Relaxed structures: TiVGe4

In TiVGe4, a fraction x of the V atoms was replaced by Nb. Every composition used one cell of 12 atoms with 2 of these sites, and the atoms and the lattice relaxed.

Ti2NbVGe8 (C222), relaxed in PBEsol:
{"group": "C222", "cell": {"a": 8.494, "b": 8.726, "c": 4.942}, "sites": [["Ge", "4e", 0.1694, 0, 0], ["Ge", "4f", 0.1644, 0.5, 0.5], ["Ge", "8l", 0.0861, 0.2542, 0.2441], ["Nb", "2d", 0, 0, 0.5], ["Ti", "4k", 0.25, 0.25, 0.7471], ["V", "2b", 0, 0.5, 0]]}
